Relaxed structures: Rb2KAsF6

Shear strain was applied to Rb2KAsF6 between [001] and [110]. The strain is the decrease of the right angle between them, in hundredths of a radian. Only the atoms relaxed in the strained cells.

Rb2KAsF6 (Fm-3m), +0.75% shear strain between [001] and [110], relaxed in r2SCAN (VASP):
{"group": "C2/m", "cell": {"a": 11.075, "b": 6.417, "c": 6.417, "beta": 124.98}, "sites": [["As", "2a", 0, 0, 0], ["F", "4i", 0.2256, 0, 0.2244], ["F", "8j", 0.0005, 0.2256, 0.775], ["K", "2d", 0, 0.5, 0.5], ["Rb", "4i", 0.2499, 0.5, 0.2489]]}

Rb2KAsF6 (Fm-3m), +0.75% shear strain between [001] and [110], relaxed in PBEsol (VASP):
{"group": "C2/m", "cell": {"a": 11.075, "b": 6.417, "c": 6.417, "beta": 124.98}, "sites": [["As", "2a", 0, 0, 0], ["F", "4i", 0.2257, 0, 0.2239], ["F", "8j", 0.0009, 0.2257, 0.7753], ["K", "2d", 0, 0.5, 0.5], ["Rb", "4i", 0.2499, 0.5, 0.2471]]}

Rb2KAsF6 (Fm-3m), +1.5% shear strain between [001] and [110], relaxed in r2SCAN (VASP):
{"group": "C2/m", "cell": {"a": 11.035, "b": 6.417, "c": 6.417, "beta": 124.69}, "sites": [["As", "2a", 0, 0, 0], ["F", "4i", 0.2256, 0, 0.2231], ["F", "8j", 0.0013, 0.2257, 0.7759], ["K", "2d", 0, 0.5, 0.5], ["Rb", "4i", 0.2497, 0.5, 0.2467]]}

Rb2KAsF6 (Fm-3m), +1.5% shear strain between [001] and [110], relaxed in PBEsol (VASP):
{"group": "C2/m", "cell": {"a": 11.036, "b": 6.417, "c": 6.417, "beta": 124.69}, "sites": [["As", "2a", 0, 0, 0], ["F", "4i", 0.2257, 0, 0.2222], ["F", "8j", 0.0019, 0.2259, 0.7764], ["K", "2d", 0, 0.5, 0.5], ["Rb", "4i", 0.2494, 0.5, 0.2434]]}

Rb2KAsF6 (Fm-3m), +2.25% shear strain between [001] and [110], relaxed in r2SCAN (VASP):
{"group": "C2/m", "cell": {"a": 10.996, "b": 6.417, "c": 6.417, "beta": 124.4}, "sites": [["As", "2a", 0, 0, 0], ["F", "4i", 0.2256, 0, 0.2227], ["F", "8j", 0.0024, 0.2258, 0.7771], ["K", "2d", 0, 0.5, 0.5], ["Rb", "4i", 0.2492, 0.5, 0.2444]]}

Rb2KAsF6 (Fm-3m), +2.25% shear strain between [001] and [110], relaxed in PBEsol (VASP):
{"group": "C2/m", "cell": {"a": 10.996, "b": 6.417, "c": 6.417, "beta": 124.4}, "sites": [["As", "2a", 0, 0, 0], ["F", "4i", 0.2257, 0, 0.2208], ["F", "8j", 0.0029, 0.2261, 0.7776], ["K", "2d", 0, 0.5, 0.5], ["Rb", "4i", 0.2487, 0.5, 0.2397]]}
